Relaxed structures: Y3ZnAl2

One point defect at a time was put into Y3ZnAl2: Al vacancy; Zn vacancy; O interstitial. The perfect cell has 24 atoms. Its lattice was held, and the atoms relaxed.

Y3ZnAl2 (P4/mmm), relaxed in PBEsol (Quantum ESPRESSO):
{"group": "P4/mmm", "cell": {"a": 3.508, "c": 10.902}, "sites": [["Al", "2h", 0.5, 0.5, 0.1717], ["Y", "1a", 0, 0, 0], ["Y", "2g", 0, 0, 0.3402], ["Zn", "1d", 0.5, 0.5, 0.5]]}

A neutral Al vacancy in Y3ZnAl2 (P4/mmm), 24-atom cell, relaxed in r2SCAN (VASP):
{"group": "I4mm", "cell": {"a": 7.103, "c": 22.021}, "sites": [["Al", "2a", 0, 0, 0.1665], ["Al", "2a", 0, 0, 0.6669], ["Al", "2a", 0, 0, 0.8357], ["Al", "4b", 0, 0.5, 0.1657], ["Al", "4b", 0, 0.5, 0.3357], ["Y", "8c", 0.2457, 0.2457, 0.2521], ["Y", "8c", 0.2457, 0.2457, 0.4185], ["Y", "8c", 0.2489, 0.2489, 0.0797], ["Zn", "2a", 0, 0, 0.4996], ["Zn", "2a", 0, 0, 0.9958], ["Zn", "4b", 0, 0.5, 0.4981]]}

A neutral Al vacancy in Y3ZnAl2 (P4/mmm), 24-atom cell, relaxed in PBEsol (Quantum ESPRESSO):
{"group": "I4mm", "cell": {"a": 7.016, "c": 21.804}, "sites": [["Al", "2a", 0, 0, 0.166], ["Al", "2a", 0, 0, 0.667], ["Al", "2a", 0, 0, 0.8354], ["Al", "4b", 0, 0.5, 0.1658], ["Al", "4b", 0, 0.5, 0.3358], ["Y", "8c", 0.2449, 0.2449, 0.2526], ["Y", "8c", 0.2454, 0.2454, 0.4181], ["Y", "8c", 0.2485, 0.2485, 0.0795], ["Zn", "2a", 0, 0, 0.5011], ["Zn", "2a", 0, 0, 0.9955], ["Zn", "4b", 0, 0.5, 0.4976]]}

A neutral Zn vacancy in Y3ZnAl2 (P4/mmm), 24-atom cell, relaxed in r2SCAN (VASP):
{"group": "I4/mmm", "cell": {"a": 7.103, "c": 22.021}, "sites": [["Al", "4e", 0, 0, 0.1632], ["Al", "4e", 0, 0, 0.3365], ["Al", "8g", 0, 0.5, 0.1637], ["Y", "8f", 0.25, 0.25, 0.25], ["Y", "16m", 0.2466, 0.2466, 0.4206], ["Zn", "2a", 0, 0, 0], ["Zn", "4c", 0, 0.5, 0]]}

A neutral Zn vacancy in Y3ZnAl2 (P4/mmm), 24-atom cell, relaxed in PBEsol (Quantum ESPRESSO):
{"group": "I4/mmm", "cell": {"a": 7.016, "c": 21.804}, "sites": [["Al", "4e", 0, 0, 0.1631], ["Al", "4e", 0, 0, 0.3362], ["Al", "8g", 0, 0.5, 0.1637], ["Y", "8f", 0.25, 0.25, 0.25], ["Y", "16m", 0.2463, 0.2463, 0.4206], ["Zn", "2a", 0, 0, 0], ["Zn", "4c", 0, 0.5, 0]]}

A neutral O interstitial in Y3ZnAl2 (P4/mmm), 24-atom cell, relaxed in r2SCAN (VASP):
{"group": "I4/mmm", "cell": {"a": 7.103, "c": 22.021}, "sites": [["Al", "4e", 0, 0, 0.0887], ["Al", "4e", 0, 0, 0.4168], ["Al", "8g", 0, 0.5, 0.0856], ["O", "2a", 0, 0, 0], ["Y", "8h", 0.2465, 0.2465, 0], ["Y", "16m", 0.2492, 0.2492, 0.3305], ["Zn", "4d", 0, 0.5, 0.25], ["Zn", "4e", 0, 0, 0.249]]}

A neutral O interstitial in Y3ZnAl2 (P4/mmm), 24-atom cell, relaxed in PBEsol (Quantum ESPRESSO):
{"group": "I4/mmm", "cell": {"a": 7.016, "c": 21.804}, "sites": [["Al", "4e", 0, 0, 0.0902], ["Al", "4e", 0, 0, 0.4171], ["Al", "8g", 0, 0.5, 0.0857], ["O", "2a", 0, 0, 0], ["Y", "8h", 0.2457, 0.2457, 0], ["Y", "16m", 0.2486, 0.2486, 0.3302], ["Zn", "4d", 0, 0.5, 0.25], ["Zn", "4e", 0, 0, 0.2489]]}
